Relaxed structures: Sn2Si5

In Sn2Si5, one Si atom in 20 (site 10 of 10) was replaced by B or Al. All runs used one cell of 28 atoms, in which the atoms and the lattice relaxed.

Sn2Si5 (P1), relaxed in r2SCAN (our DFT code):
28
Lattice="0.0006 -8.0953 -0.0006 8.8899 -2.0244 -0.0071 5.1394 2.0242 9.2678" pbc="T T T"
Si 5.931 -6.072 0.499
Si 5.93 -2.025 0.499
Si 4.666 -8.096 0.769
Si 4.665 -4.049 0.769
Si 9.405 -8.096 1.831
Si 9.404 -4.048 1.832
Sn 7.886 -6.072 2.232
Sn 7.886 -2.024 2.232
Sn 3.977 -4.048 3.257
Sn 3.976 0 3.257
Sn 2.207 -6.072 3.761
Sn 2.206 -2.024 3.761
Si 7.136 -6.071 4.756
Si 7.135 -2.024 4.757
Si 5.869 -4.048 4.994
Si 5.869 0 4.994
Si 10.138 -8.094 6.151
Si 10.137 -4.047 6.151
Si 8.848 -6.071 6.406
Si 8.847 -2.023 6.406
Sn 4.656 -4.048 7.289
Sn 4.656 0 7.289
Si 11.992 -8.096 7.611
Si 11.992 -4.048 7.611
Si 7.915 -6.071 8.604
Si 7.915 -2.023 8.604
Si 6.65 -4.047 8.978
Si 6.65 0 8.979

Sn2Si5 (P1), relaxed in PBEsol (our DFT code):
28
Lattice="0.0004 -8.0608 -0.0004 8.8532 -2.0157 -0.0045 5.1208 2.0154 9.2482" pbc="T T T"
Si 5.9 -6.046 0.496
Si 5.9 -2.016 0.497
Si 4.643 -8.061 0.754
Si 4.643 -4.031 0.754
Si 9.365 -8.061 1.824
Si 9.365 -4.031 1.824
Sn 7.842 -6.046 2.23
Sn 7.842 -2.016 2.23
Sn 3.981 -4.03 3.243
Sn 3.981 0 3.243
Sn 2.18 -6.046 3.763
Sn 2.18 -2.015 3.764
Si 7.117 -6.045 4.749
Si 7.117 -2.015 4.749
Si 5.86 -4.03 4.99
Si 5.86 0 4.99
Si 10.091 -8.061 6.156
Si 10.091 -4.03 6.156
Si 8.817 -6.046 6.4
Si 8.817 -2.015 6.4
Sn 4.643 -4.03 7.273
Sn 4.642 0 7.273
Si 11.949 -8.061 7.598
Si 11.949 -4.031 7.598
Si 7.874 -6.046 8.583
Si 7.874 -2.015 8.583
Si 6.628 -4.031 8.955
Si 6.628 0 8.955

Sn2Si5 (P1), relaxed in HSE06 (our DFT code):
28
Lattice="0.0002 -8.0882 -0.0004 8.8804 -2.0223 -0.0074 5.1336 2.0224 9.2534" pbc="T T T"
Si 5.926 -6.066 0.499
Si 5.926 -2.022 0.499
Si 4.661 -8.089 0.77
Si 4.661 -4.044 0.77
Si 9.392 -8.088 1.834
Si 9.392 -4.044 1.834
Sn 7.879 -6.066 2.229
Sn 7.878 -2.022 2.229
Sn 3.967 -4.044 3.251
Sn 3.967 0 3.252
Sn 2.212 -6.066 3.753
Sn 2.212 -2.022 3.754
Si 7.125 -6.066 4.747
Si 7.125 -2.022 4.747
Si 5.858 -4.044 4.985
Si 5.858 0 4.985
Si 10.129 -8.088 6.137
Si 10.129 -4.043 6.138
Si 8.838 -6.066 6.395
Si 8.838 -2.022 6.396
Sn 4.65 -4.044 7.277
Sn 4.65 0 7.277
Si 11.981 -8.088 7.598
Si 11.981 -4.044 7.598
Si 7.906 -6.066 8.592
Si 7.906 -2.022 8.592
Si 6.638 -4.044 8.966
Si 6.638 0 8.966

Sn2Si5 (P1), relaxed in LDA (CP2K):
28
Lattice="0.0011 -7.9897 -0.0012 8.7583 -1.9987 -0.0033 5.067 1.9981 9.1422" pbc="T T T"
Si 5.849 -5.994 0.501
Si 5.849 -1.999 0.502
Si 4.597 -7.991 0.765
Si 4.596 -3.996 0.765
Si 9.261 -7.99 1.818
Si 9.261 -3.996 1.819
Sn 7.77 -5.993 2.207
Sn 7.77 -1.998 2.208
Sn 3.91 -3.996 3.214
Sn 3.91 -0.001 3.215
Sn 2.181 -5.994 3.704
Sn 2.18 -1.999 3.705
Si 7.028 -5.992 4.686
Si 7.028 -1.997 4.687
Si 5.774 -3.995 4.929
Si 5.773 0 4.929
Si 9.998 -7.988 6.065
Si 9.997 -3.994 6.065
Si 8.725 -5.991 6.316
Si 8.724 -1.997 6.317
Sn 4.592 -3.994 7.191
Sn 4.592 0.001 7.192
Si 11.833 -7.99 7.51
Si 11.832 -3.996 7.511
Si 7.798 -5.992 8.486
Si 7.797 -1.997 8.487
Si 6.55 -3.995 8.853
Si 6.55 0 8.854

B substituting for Si (site 10 of 10) in Sn2Si5 (P1), 1 in 20, relaxed in r2SCAN (our DFT code):
28
Lattice="0.0012 -7.9009 0.0014 8.8679 -1.9766 -0.0196 5.1127 1.973 9.1952" pbc="T T T"
Si 5.867 -5.877 0.479
Si 5.881 -2.025 0.492
Si 4.439 -3.949 0.588
Si 4.653 -7.903 0.72
Si 9.395 -7.871 1.711
Si 9.434 -3.981 1.727
Sn 7.827 -5.908 2.202
Sn 7.883 -1.994 2.187
Sn 3.975 -3.957 3.15
Sn 3.988 0.005 3.202
Sn 2.088 -5.932 3.755
Sn 2.11 -1.971 3.768
Si 7.124 -5.927 4.722
Si 7.167 -1.979 4.753
Si 5.837 -3.943 4.932
Si 5.851 -0.013 4.957
Si 10.094 -7.946 6.168
Si 10.06 -3.912 6.154
Si 8.823 -5.933 6.379
Si 8.712 -1.974 6.597
Sn 4.7 -3.927 7.264
Sn 4.704 -0.026 7.279
Si 11.944 -3.953 7.544
Si 11.996 -7.905 7.572
Si 7.856 -5.93 8.541
B 7.903 -1.977 8.524
Si 6.776 -3.75 8.857
Si 6.781 -0.206 8.862

B substituting for Si (site 10 of 10) in Sn2Si5 (P1), 1 in 20, relaxed in PBEsol (our DFT code):
28
Lattice="0.0017 -7.8683 0.0015 8.8403 -1.9689 -0.0195 5.0968 1.9645 9.1622" pbc="T T T"
Si 5.842 -5.847 0.48
Si 5.857 -2.023 0.495
Si 4.411 -3.933 0.574
Si 4.636 -7.871 0.706
Si 9.36 -7.836 1.695
Si 9.407 -3.967 1.715
Sn 7.794 -5.88 2.195
Sn 7.856 -1.989 2.177
Sn 3.964 -3.945 3.134
Sn 3.978 0.008 3.185
Sn 10.91 -7.878 3.725
Sn 2.101 -1.963 3.761
Si 7.111 -5.904 4.707
Si 7.159 -1.971 4.734
Si 5.826 -3.926 4.912
Si 5.839 -0.015 4.937
Si 10.026 -3.891 6.14
Si 10.066 -7.919 6.157
Si 8.801 -5.911 6.363
Si 8.681 -1.965 6.587
Sn 4.693 -3.91 7.238
Sn 4.698 -0.028 7.253
Si 11.91 -3.937 7.519
Si 11.967 -7.874 7.55
Si 7.819 -5.905 8.51
B 7.87 -1.969 8.492
Si 6.763 -3.726 8.821
Si 6.768 -0.214 8.826

B substituting for Si (site 10 of 10) in Sn2Si5 (P1), 1 in 20, relaxed in HSE06 (our DFT code):
28
Lattice="0.001 -7.8758 0.0007 8.8594 -1.9701 -0.0213 5.1063 1.9677 9.1865" pbc="T T T"
Si 5.864 -5.857 0.476
Si 5.879 -2.02 0.492
Si 4.433 -3.937 0.579
Si 4.65 -7.878 0.712
Si 9.383 -7.845 1.704
Si 9.424 -3.969 1.72
Sn 7.815 -5.888 2.2
Sn 7.872 -1.988 2.186
Sn 3.982 -3.945 3.138
Sn 3.997 0.006 3.192
Sn 10.93 -7.884 3.733
Sn 2.094 -1.964 3.768
Si 7.118 -5.907 4.714
Si 7.162 -1.972 4.745
Si 5.829 -3.929 4.932
Si 5.843 -0.012 4.958
Si 10.085 -7.921 6.167
Si 10.05 -3.897 6.152
Si 8.813 -5.914 6.372
Si 8.7 -1.967 6.592
Sn 4.693 -3.914 7.259
Sn 4.698 -0.026 7.274
Si 11.937 -3.939 7.536
Si 11.99 -7.879 7.565
Si 7.844 -5.91 8.53
B 7.891 -1.969 8.515
Si 6.768 -3.735 8.845
Si 6.773 -0.206 8.849

B substituting for Si (site 10 of 10) in Sn2Si5 (P1), 1 in 20, relaxed in LDA (CP2K):
28
Lattice="0.0014 -7.8076 0.0008 8.7342 -1.9534 -0.0162 5.039 1.9502 9.0607" pbc="T T T"
Si 5.782 -5.805 0.483
Si 5.796 -2.006 0.497
Si 4.364 -3.903 0.586
Si 4.584 -7.811 0.717
Si 9.245 -7.779 1.694
Si 9.286 -3.935 1.712
Sn 7.712 -5.838 2.174
Sn 7.768 -1.972 2.156
Sn 3.896 -3.909 3.11
Sn 3.912 0.007 3.158
Sn 2.07 -5.861 3.692
Sn 2.093 -1.945 3.706
Si 7.016 -5.857 4.648
Si 7.062 -1.955 4.675
Si 5.74 -3.894 4.856
Si 5.753 -0.014 4.882
Si 9.954 -7.855 6.072
Si 9.917 -3.862 6.058
Si 8.699 -5.864 6.286
Si 8.584 -1.949 6.506
Sn 4.636 -3.88 7.157
Sn 4.641 -0.027 7.172
Si 11.781 -3.906 7.436
Si 11.835 -7.812 7.465
Si 7.731 -5.859 8.419
B 7.782 -1.953 8.401
Si 6.677 -3.699 8.725
Si 6.682 -0.21 8.731

Al substituting for Si (site 10 of 10) in Sn2Si5 (P1), 1 in 20, relaxed in r2SCAN (our DFT code):
28
Lattice="0.0015 -8.0448 0.001 8.9822 -2.0128 -0.021 5.1775 2.0091 9.304" pbc="T T T"
Si 6.029 -6.042 0.501
Si 6.015 -2.004 0.492
Si 4.709 -8.044 0.748
Si 4.773 -4.026 0.759
Si 9.512 -8.077 1.832
Si 9.475 -3.991 1.817
Sn 7.988 -6.051 2.239
Sn 7.93 -1.995 2.265
Sn 4.105 -4.018 3.238
Sn 4.044 -0.007 3.257
Sn 2.22 -6.002 3.772
Sn 2.199 -2.046 3.758
Si 7.202 -6.035 4.772
Si 7.199 -2.014 4.775
Si 5.916 -0.003 5.036
Si 5.925 -4.025 5.053
Si 10.218 -8.044 6.141
Si 10.243 -4.029 6.15
Si 8.914 -6.034 6.433
Si 8.943 -2.018 6.368
Sn 4.687 -4.047 7.345
Sn 4.68 0.022 7.337
Si 12.06 -8.044 7.61
Si 12.104 -4.029 7.626
Si 7.953 -6.035 8.641
Al 7.965 -2.013 8.63
Si 6.676 -4.067 9.025
Si 6.67 0.04 9.02

Al substituting for Si (site 10 of 10) in Sn2Si5 (P1), 1 in 20, relaxed in PBEsol (our DFT code):
28
Lattice="0.0016 -8.0187 0.0012 8.9568 -2.0064 -0.0204 5.1633 2.0023 9.2736" pbc="T T T"
Si 6.012 -6.024 0.502
Si 5.995 -1.996 0.492
Si 4.692 -8.017 0.739
Si 4.758 -4.013 0.744
Si 9.487 -8.054 1.829
Si 9.443 -3.976 1.813
Sn 7.964 -6.035 2.232
Sn 7.898 -1.986 2.262
Sn 4.105 -4 3.222
Sn 4.036 -0.007 3.245
Sn 2.191 -2.043 3.748
Sn 2.22 -5.975 3.764
Si 7.187 -6.017 4.755
Si 7.183 -2.008 4.763
Si 5.914 -4.013 5.04
Si 5.904 -0.003 5.022
Si 10.186 -8.018 6.124
Si 10.214 -4.019 6.137
Si 8.923 -2.013 6.349
Si 8.89 -6.014 6.414
Sn 4.675 -4.037 7.321
Sn 4.666 0.024 7.311
Si 12.026 -8.018 7.585
Si 12.074 -4.018 7.602
Si 7.925 -6.017 8.61
Al 7.934 -2.006 8.599
Si 6.656 -4.056 8.994
Si 6.648 0.041 8.989

Al substituting for Si (site 10 of 10) in Sn2Si5 (P1), 1 in 20, relaxed in HSE06 (our DFT code):
28
Lattice="0.0012 -8.0245 0.0015 8.9764 -2.0075 -0.0221 5.1729 2.0036 9.2982" pbc="T T T"
Si 6.029 -6.026 0.502
Si 6.015 -1.999 0.492
Si 4.707 -8.023 0.744
Si 4.77 -4.015 0.756
Si 9.504 -8.057 1.829
Si 9.467 -3.981 1.815
Sn 7.981 -6.036 2.239
Sn 7.922 -1.99 2.265
Sn 4.113 -4.006 3.233
Sn 4.05 -0.006 3.249
Sn 2.21 -5.984 3.771
Sn 2.188 -2.041 3.758
Si 7.197 -6.021 4.767
Si 7.195 -2.01 4.769
Si 5.91 -0.003 5.036
Si 5.919 -4.015 5.055
Si 10.21 -8.025 6.137
Si 10.235 -4.02 6.147
Si 8.905 -6.019 6.429
Si 8.935 -2.013 6.363
Sn 4.683 -4.038 7.343
Sn 4.675 0.022 7.333
Si 12.053 -8.024 7.604
Si 12.097 -4.019 7.621
Si 7.945 -6.021 8.635
Al 7.959 -2.009 8.623
Si 6.668 -4.057 9.018
Si 6.662 0.039 9.013

Al substituting for Si (site 10 of 10) in Sn2Si5 (P1), 1 in 20, relaxed in LDA (CP2K):
28
Lattice="0.0014 -7.9477 0.0005 8.8529 -1.9884 -0.0172 5.1068 1.9855 9.1737" pbc="T T T"
Si 5.95 -5.969 0.506
Si 5.935 -1.981 0.497
Si 4.641 -7.947 0.747
Si 4.701 -3.978 0.756
Si 9.371 -7.98 1.821
Si 9.333 -3.942 1.806
Sn 7.877 -5.978 2.213
Sn 7.818 -1.97 2.239
Sn 4.033 -3.97 3.196
Sn 3.973 -0.008 3.217
Sn 2.205 -5.931 3.711
Sn 2.183 -2.021 3.697
Si 7.095 -5.961 4.698
Si 7.093 -1.989 4.704
Si 5.828 -3.975 4.983
Si 5.821 -0.002 4.968
Si 10.081 -7.946 6.046
Si 10.108 -3.98 6.056
Si 8.793 -5.959 6.338
Si 8.823 -1.993 6.276
Sn 4.622 -3.999 7.242
Sn 4.614 0.024 7.235
Si 11.901 -7.946 7.505
Si 11.948 -3.98 7.522
Si 7.839 -5.962 8.519
Al 7.851 -1.987 8.507
Si 6.577 -4.015 8.896
Si 6.57 0.039 8.892
